Relaxed structures: Rb2Na2OBr2

In Rb2Na2OBr2, every Rb atom was replaced by K, Cs or Tl. Each began in the structure of Rb2Na2OBr2, and the atoms and the lattice relaxed within its symmetry.

Cs2Na2OBr2 (I4/mmm), held on the lattice of Rb2Na2OBr2, relaxed in PBE+D3(BJ) (VASP):
{"group": "I4/mmm", "cell": {"a": 5.547, "c": 14.303}, "sites": [["Br", "4e", 0, 0, 0.3394], ["Cs", "4c", 0, 0.5, 0], ["Na", "4e", 0, 0, 0.1522], ["O", "2a", 0, 0, 0]]}
